Relaxed structures: CdZnSSe

Biaxial strain was applied to CdZnSSe in the (0001) plane. Positive strain is tensile. Indices refer to the conventional cell of the ordered crystal (P3m1). The atoms and the rest of the lattice relaxed, so that the only stress is the imposed one.

CdZnSSe (P3m1), relaxed in HSE06 (our DFT code):
{"group": "P3m1", "cell": {"a": 4.093, "c": 20.125}, "sites": [["Cd", "1a", 0, 0, 0.834], ["Cd", "1c", "2/3", "1/3", 0.3297], ["Cd", "1c", "2/3", "1/3", 0.6626], ["S", "1a", 0, 0, 0.285], ["S", "1a", 0, 0, 0.6181], ["S", "1c", "2/3", "1/3", 0.7889], ["Se", "1a", 0, 0, 0.966], ["Se", "1c", "2/3", "1/3", 0.1286], ["Se", "1c", "2/3", "1/3", 0.4616], ["Zn", "1a", 0, 0, 0.1683], ["Zn", "1a", 0, 0, 0.5015], ["Zn", "1c", "2/3", "1/3", 0.0058]]}

CdZnSSe (P3m1), relaxed in PBEsol (our DFT code):
{"group": "P3m1", "cell": {"a": 4.043, "c": 19.937}, "sites": [["Cd", "1a", 0, 0, 0.8345], ["Cd", "1c", "2/3", "1/3", 0.3299], ["Cd", "1c", "2/3", "1/3", 0.6628], ["S", "1a", 0, 0, 0.2844], ["S", "1a", 0, 0, 0.6176], ["S", "1c", "2/3", "1/3", 0.7888], ["Se", "1a", 0, 0, 0.9663], ["Se", "1c", "2/3", "1/3", 0.1285], ["Se", "1c", "2/3", "1/3", 0.4616], ["Zn", "1a", 0, 0, 0.1682], ["Zn", "1a", 0, 0, 0.5014], ["Zn", "1c", "2/3", "1/3", 0.0059]]}

CdZnSSe (P3m1), -0.8% biaxial strain in the (0001) plane, relaxed in HSE06 (our DFT code):
{"group": "P3m1", "cell": {"a": 4.06, "c": 20.24}, "sites": [["Cd", "1a", 0, 0, 0.8347], ["Cd", "1c", "2/3", "1/3", 0.3302], ["Cd", "1c", "2/3", "1/3", 0.6631], ["S", "1a", 0, 0, 0.2844], ["S", "1a", 0, 0, 0.6176], ["S", "1c", "2/3", "1/3", 0.7885], ["Se", "1a", 0, 0, 0.9657], ["Se", "1c", "2/3", "1/3", 0.1282], ["Se", "1c", "2/3", "1/3", 0.4612], ["Zn", "1a", 0, 0, 0.1686], ["Zn", "1a", 0, 0, 0.5017], ["Zn", "1c", "2/3", "1/3", 0.0062]]}

CdZnSSe (P3m1), -0.8% biaxial strain in the (0001) plane, relaxed in PBEsol (our DFT code):
{"group": "P3m1", "cell": {"a": 4.01, "c": 20.057}, "sites": [["Cd", "1a", 0, 0, 0.8352], ["Cd", "1c", "2/3", "1/3", 0.3304], ["Cd", "1c", "2/3", "1/3", 0.6633], ["S", "1a", 0, 0, 0.2838], ["S", "1a", 0, 0, 0.617], ["S", "1c", "2/3", "1/3", 0.7884], ["Se", "1a", 0, 0, 0.966], ["Se", "1c", "2/3", "1/3", 0.1281], ["Se", "1c", "2/3", "1/3", 0.4612], ["Zn", "1a", 0, 0, 0.1685], ["Zn", "1a", 0, 0, 0.5016], ["Zn", "1c", "2/3", "1/3", 0.0064]]}

CdZnSSe (P3m1), -0.8% biaxial strain in the (0001) plane, relaxed in r2SCAN (our DFT code):
{"group": "P3m1", "cell": {"a": 4.04, "c": 20.211}, "sites": [["Cd", "1a", 0, 0, 0.8356], ["Cd", "1c", "2/3", "1/3", 0.3303], ["Cd", "1c", "2/3", "1/3", 0.6632], ["S", "1a", 0, 0, 0.2835], ["S", "1a", 0, 0, 0.6166], ["S", "1c", "2/3", "1/3", 0.7884], ["Se", "1a", 0, 0, 0.9665], ["Se", "1c", "2/3", "1/3", 0.1281], ["Se", "1c", "2/3", "1/3", 0.4612], ["Zn", "1a", 0, 0, 0.1684], ["Zn", "1a", 0, 0, 0.5015], ["Zn", "1c", "2/3", "1/3", 0.0068]]}

CdZnSSe (P3m1), -0.8% biaxial strain in the (0001) plane, relaxed in LDA (GPAW):
{"group": "P3m1", "cell": {"a": 3.955, "c": 19.817}, "sites": [["Cd", "1a", 0, 0, 0.8356], ["Cd", "1c", "2/3", "1/3", 0.3307], ["Cd", "1c", "2/3", "1/3", 0.6636], ["S", "1a", 0, 0, 0.2836], ["S", "1a", 0, 0, 0.6167], ["S", "1c", "2/3", "1/3", 0.7883], ["Se", "1a", 0, 0, 0.9661], ["Se", "1c", "2/3", "1/3", 0.128], ["Se", "1c", "2/3", "1/3", 0.4611], ["Zn", "1a", 0, 0, 0.1685], ["Zn", "1a", 0, 0, 0.5015], ["Zn", "1c", "2/3", "1/3", 0.0065]]}

CdZnSSe (P3m1), -1.6% biaxial strain in the (0001) plane, relaxed in HSE06 (our DFT code):
{"group": "P3m1", "cell": {"a": 4.027, "c": 20.357}, "sites": [["Cd", "1a", 0, 0, 0.8354], ["Cd", "1c", "2/3", "1/3", 0.3307], ["Cd", "1c", "2/3", "1/3", 0.6636], ["S", "1a", 0, 0, 0.2838], ["S", "1a", 0, 0, 0.617], ["S", "1c", "2/3", "1/3", 0.7881], ["Se", "1a", 0, 0, 0.9654], ["Se", "1c", "2/3", "1/3", 0.1277], ["Se", "1c", "2/3", "1/3", 0.4607], ["Zn", "1a", 0, 0, 0.1688], ["Zn", "1a", 0, 0, 0.502], ["Zn", "1c", "2/3", "1/3", 0.0067]]}

CdZnSSe (P3m1), -1.6% biaxial strain in the (0001) plane, relaxed in PBEsol (our DFT code):
{"group": "P3m1", "cell": {"a": 3.978, "c": 20.176}, "sites": [["Cd", "1a", 0, 0, 0.836], ["Cd", "1c", "2/3", "1/3", 0.331], ["Cd", "1c", "2/3", "1/3", 0.6639], ["S", "1a", 0, 0, 0.2832], ["S", "1a", 0, 0, 0.6164], ["S", "1c", "2/3", "1/3", 0.7879], ["Se", "1a", 0, 0, 0.9657], ["Se", "1c", "2/3", "1/3", 0.1276], ["Se", "1c", "2/3", "1/3", 0.4607], ["Zn", "1a", 0, 0, 0.1688], ["Zn", "1a", 0, 0, 0.5019], ["Zn", "1c", "2/3", "1/3", 0.0069]]}

CdZnSSe (P3m1), -1.6% biaxial strain in the (0001) plane, relaxed in r2SCAN (our DFT code):
{"group": "P3m1", "cell": {"a": 4.008, "c": 20.329}, "sites": [["Cd", "1a", 0, 0, 0.8363], ["Cd", "1c", "2/3", "1/3", 0.3309], ["Cd", "1c", "2/3", "1/3", 0.6637], ["S", "1a", 0, 0, 0.2829], ["S", "1a", 0, 0, 0.616], ["S", "1c", "2/3", "1/3", 0.788], ["Se", "1a", 0, 0, 0.9662], ["Se", "1c", "2/3", "1/3", 0.1277], ["Se", "1c", "2/3", "1/3", 0.4607], ["Zn", "1a", 0, 0, 0.1686], ["Zn", "1a", 0, 0, 0.5018], ["Zn", "1c", "2/3", "1/3", 0.0073]]}

CdZnSSe (P3m1), -1.6% biaxial strain in the (0001) plane, relaxed in LDA (GPAW):
{"group": "P3m1", "cell": {"a": 3.923, "c": 19.938}, "sites": [["Cd", "1a", 0, 0, 0.8363], ["Cd", "1c", "2/3", "1/3", 0.3312], ["Cd", "1c", "2/3", "1/3", 0.6641], ["S", "1a", 0, 0, 0.283], ["S", "1a", 0, 0, 0.6161], ["S", "1c", "2/3", "1/3", 0.7879], ["Se", "1a", 0, 0, 0.9657], ["Se", "1c", "2/3", "1/3", 0.1275], ["Se", "1c", "2/3", "1/3", 0.4606], ["Zn", "1a", 0, 0, 0.1688], ["Zn", "1a", 0, 0, 0.5018], ["Zn", "1c", "2/3", "1/3", 0.007]]}

CdZnSSe (P3m1), -2.4% biaxial strain in the (0001) plane, relaxed in HSE06 (our DFT code):
{"group": "P3m1", "cell": {"a": 3.995, "c": 20.475}, "sites": [["Cd", "1a", 0, 0, 0.8361], ["Cd", "1c", "2/3", "1/3", 0.3313], ["Cd", "1c", "2/3", "1/3", 0.6642], ["S", "1a", 0, 0, 0.2832], ["S", "1a", 0, 0, 0.6164], ["S", "1c", "2/3", "1/3", 0.7877], ["Se", "1a", 0, 0, 0.9651], ["Se", "1c", "2/3", "1/3", 0.1273], ["Se", "1c", "2/3", "1/3", 0.4603], ["Zn", "1a", 0, 0, 0.1691], ["Zn", "1a", 0, 0, 0.5023], ["Zn", "1c", "2/3", "1/3", 0.0071]]}

CdZnSSe (P3m1), -2.4% biaxial strain in the (0001) plane, relaxed in PBEsol (our DFT code):
{"group": "P3m1", "cell": {"a": 3.946, "c": 20.3}, "sites": [["Cd", "1a", 0, 0, 0.8367], ["Cd", "1c", "2/3", "1/3", 0.3315], ["Cd", "1c", "2/3", "1/3", 0.6645], ["S", "1a", 0, 0, 0.2826], ["S", "1a", 0, 0, 0.6158], ["S", "1c", "2/3", "1/3", 0.7875], ["Se", "1a", 0, 0, 0.9654], ["Se", "1c", "2/3", "1/3", 0.1271], ["Se", "1c", "2/3", "1/3", 0.4602], ["Zn", "1a", 0, 0, 0.1691], ["Zn", "1a", 0, 0, 0.5022], ["Zn", "1c", "2/3", "1/3", 0.0074]]}

CdZnSSe (P3m1), -2.4% biaxial strain in the (0001) plane, relaxed in r2SCAN (our DFT code):
{"group": "P3m1", "cell": {"a": 3.975, "c": 20.448}, "sites": [["Cd", "1a", 0, 0, 0.8371], ["Cd", "1c", "2/3", "1/3", 0.3314], ["Cd", "1c", "2/3", "1/3", 0.6643], ["S", "1a", 0, 0, 0.2823], ["S", "1a", 0, 0, 0.6154], ["S", "1c", "2/3", "1/3", 0.7875], ["Se", "1a", 0, 0, 0.9659], ["Se", "1c", "2/3", "1/3", 0.1272], ["Se", "1c", "2/3", "1/3", 0.4602], ["Zn", "1a", 0, 0, 0.1689], ["Zn", "1a", 0, 0, 0.502], ["Zn", "1c", "2/3", "1/3", 0.0077]]}

CdZnSSe (P3m1), -2.4% biaxial strain in the (0001) plane, relaxed in LDA (GPAW):
{"group": "P3m1", "cell": {"a": 3.891, "c": 20.06}, "sites": [["Cd", "1a", 0, 0, 0.8371], ["Cd", "1c", "2/3", "1/3", 0.3318], ["Cd", "1c", "2/3", "1/3", 0.6647], ["S", "1a", 0, 0, 0.2824], ["S", "1a", 0, 0, 0.6155], ["S", "1c", "2/3", "1/3", 0.7874], ["Se", "1a", 0, 0, 0.9654], ["Se", "1c", "2/3", "1/3", 0.127], ["Se", "1c", "2/3", "1/3", 0.4601], ["Zn", "1a", 0, 0, 0.1691], ["Zn", "1a", 0, 0, 0.5022], ["Zn", "1c", "2/3", "1/3", 0.0075]]}

CdZnSSe (P3m1), -2.4% biaxial strain in the (0001) plane, other dimensions held, relaxed in HSE06 (our DFT code):
{"group": "P3m1", "cell": {"a": 3.995, "c": 20.125}, "sites": [["Cd", "1a", 0, 0, 0.8356], ["Cd", "1c", "2/3", "1/3", 0.3308], ["Cd", "1c", "2/3", "1/3", 0.6637], ["S", "1a", 0, 0, 0.2838], ["S", "1a", 0, 0, 0.6169], ["S", "1c", "2/3", "1/3", 0.7882], ["Se", "1a", 0, 0, 0.9656], ["Se", "1c", "2/3", "1/3", 0.1277], ["Se", "1c", "2/3", "1/3", 0.4608], ["Zn", "1a", 0, 0, 0.1686], ["Zn", "1a", 0, 0, 0.5018], ["Zn", "1c", "2/3", "1/3", 0.0066]]}

CdZnSSe (P3m1), -2.4% biaxial strain in the (0001) plane, other dimensions held, relaxed in PBEsol (our DFT code):
{"group": "P3m1", "cell": {"a": 3.946, "c": 19.937}, "sites": [["Cd", "1a", 0, 0, 0.8362], ["Cd", "1c", "2/3", "1/3", 0.3311], ["Cd", "1c", "2/3", "1/3", 0.664], ["S", "1a", 0, 0, 0.2832], ["S", "1a", 0, 0, 0.6163], ["S", "1c", "2/3", "1/3", 0.788], ["Se", "1a", 0, 0, 0.9659], ["Se", "1c", "2/3", "1/3", 0.1276], ["Se", "1c", "2/3", "1/3", 0.4607], ["Zn", "1a", 0, 0, 0.1685], ["Zn", "1a", 0, 0, 0.5016], ["Zn", "1c", "2/3", "1/3", 0.0068]]}

CdZnSSe (P3m1), -2.4% biaxial strain in the (0001) plane, other dimensions held, relaxed in r2SCAN (our DFT code):
{"group": "P3m1", "cell": {"a": 3.975, "c": 20.094}, "sites": [["Cd", "1a", 0, 0, 0.8366], ["Cd", "1c", "2/3", "1/3", 0.331], ["Cd", "1c", "2/3", "1/3", 0.6638], ["S", "1a", 0, 0, 0.2828], ["S", "1a", 0, 0, 0.6159], ["S", "1c", "2/3", "1/3", 0.7881], ["Se", "1a", 0, 0, 0.9664], ["Se", "1c", "2/3", "1/3", 0.1277], ["Se", "1c", "2/3", "1/3", 0.4607], ["Zn", "1a", 0, 0, 0.1684], ["Zn", "1a", 0, 0, 0.5015], ["Zn", "1c", "2/3", "1/3", 0.0071]]}

CdZnSSe (P3m1), -2.4% biaxial strain in the (0001) plane, other dimensions held, relaxed in LDA (GPAW):
{"group": "P3m1", "cell": {"a": 3.891, "c": 19.698}, "sites": [["Cd", "1a", 0, 0, 0.8365], ["Cd", "1c", "2/3", "1/3", 0.3313], ["Cd", "1c", "2/3", "1/3", 0.6642], ["S", "1a", 0, 0, 0.2829], ["S", "1a", 0, 0, 0.616], ["S", "1c", "2/3", "1/3", 0.788], ["Se", "1a", 0, 0, 0.966], ["Se", "1c", "2/3", "1/3", 0.1275], ["Se", "1c", "2/3", "1/3", 0.4607], ["Zn", "1a", 0, 0, 0.1685], ["Zn", "1a", 0, 0, 0.5016], ["Zn", "1c", "2/3", "1/3", 0.0069]]}
